Computed properties of V3BC (Cmcm)

V3BC was modelled from Cr3C2 (Cmcm) by replacing Cr by Fe, then replacing Fe by V, then replacing 50% of the C by B in an ordered pattern.

Method
Our DFT code relaxed the cell in r2SCAN, with our DFT code's soft PAW datasets, plane waves to 500 eV, Gaussian smearing of 0.1 eV. That geometry also served for the hybrid HSE06 (our DFT code). A copy was also relaxed with PBEsol (our DFT code).

Computing times, on virtual CPUs of a shared AMD EPYC server
Method | k-points | One run
r2SCAN (our DFT code) | 11×11×5 | 58 s on 1 CPU
r2SCAN (VASP) | 11×11×5 | not given
PBEsol (our DFT code) | 11×11×5 | 41 s on 1 CPU
MVS (VASP) | 11×11×5 | not given
r2SCAN (our DFT code, second run) | 11×11×5 | 37 s on 1 CPU
HSE06 (our DFT code) | 10×10×5 | 72 s on 8 CPUs
One run is the wall time to compute the 10-atom cell from scratch, at fixed geometry with those k-points, plus any analysis of its bands, orbitals and charges, which differs between methods.

The formation energy's elemental references include diamond-cubic C. HSE06 tends to make a metal's bands too wide and its moments too large, so a GGA is often nearer to measurement. The density of states is a broadened average over interpolated bands, and can be 20% or more from the value at the Fermi level itself.

Structure
The crystal is orthorhombic (Cmcm). Its primitive cell in POSCAR format:
V3BC
1.0
1.4727 -4.6841 0
1.4727 4.6841 0
0 0 7.2839
C B V
2 2 6
Direct
0 0 0
0 0 0.5
0.2598 0.7402 0.25
0.7402 0.2598 0.75
0.9247 0.0753 0.25
0.0753 0.9247 0.75
0.6403 0.3597 0.0642
0.3597 0.6403 0.9358
0.3597 0.6403 0.5642
0.6403 0.3597 0.4358

Properties
Property | Method and value
Formation energy (eV/atom) | r2SCAN gives −0.694, PBEsol gives −0.656
Volume per atom (Å³) | r2SCAN gives 10.05, PBEsol gives 9.88
Bulk modulus (GPa) | PBEsol gives 273
Density of states within 0.4 eV of E_F (states/eV per atom) | r2SCAN gives 0.40, HSE06 gives 0.26, PBEsol gives 0.45
Shear modulus (GPa) | PBEsol gives 171
Debye temperature from elasticity (K) | PBEsol gives 827

It has no band gap in r2SCAN, and the states at the Fermi level are mainly V d. It has none in HSE06 either. The machine-learned potential MACE-MPA-0 disagrees on the shear modulus, giving 109 GPa.

Stability
At 0 K, PBEsol finds no imaginary vibration at the zone centre. Its r2SCAN energy of mixing from V3C2 and V3B2 in the Cmcm structure is −154 meV/atom.